Relaxed structures: LaTiO3

In LaTiO3, every Ti atom was replaced by Al, Sc or Fe. Each began in the structure of LaTiO3, and the atoms and the lattice relaxed within its symmetry.

LaTiO3 (Pm-3m), unstable to distortion according to a learned potential, relaxed in PBEsol (VASP):
{"group": "Pm-3m", "cell": {"a": 3.907}, "sites": [["La", "1a", 0, 0, 0], ["O", "3c", 0, 0.5, 0.5], ["Ti", "1b", 0.5, 0.5, 0.5]]}

LaScO3 (Pm-3m), unstable to distortion according to a learned potential, relaxed in PBEsol (VASP):
{"group": "Pm-3m", "cell": {"a": 4.029}, "sites": [["La", "1a", 0, 0, 0], ["O", "3c", 0, 0.5, 0.5], ["Sc", "1b", 0.5, 0.5, 0.5]]}

LaAlO3 (Pm-3m), held on the lattice of LaTiO3, relaxed in PBEsol (VASP):
{"group": "Pm-3m", "cell": {"a": 3.907}, "sites": [["Al", "1b", 0.5, 0.5, 0.5], ["La", "1a", 0, 0, 0], ["O", "3c", 0, 0.5, 0.5]]}

LaAlO3 (Pm-3m), held on the lattice of LaTiO3, relaxed in r2SCAN (VASP):
{"group": "Pm-3m", "cell": {"a": 3.936}, "sites": [["Al", "1b", 0.5, 0.5, 0.5], ["La", "1a", 0, 0, 0], ["O", "3c", 0, 0.5, 0.5]]}
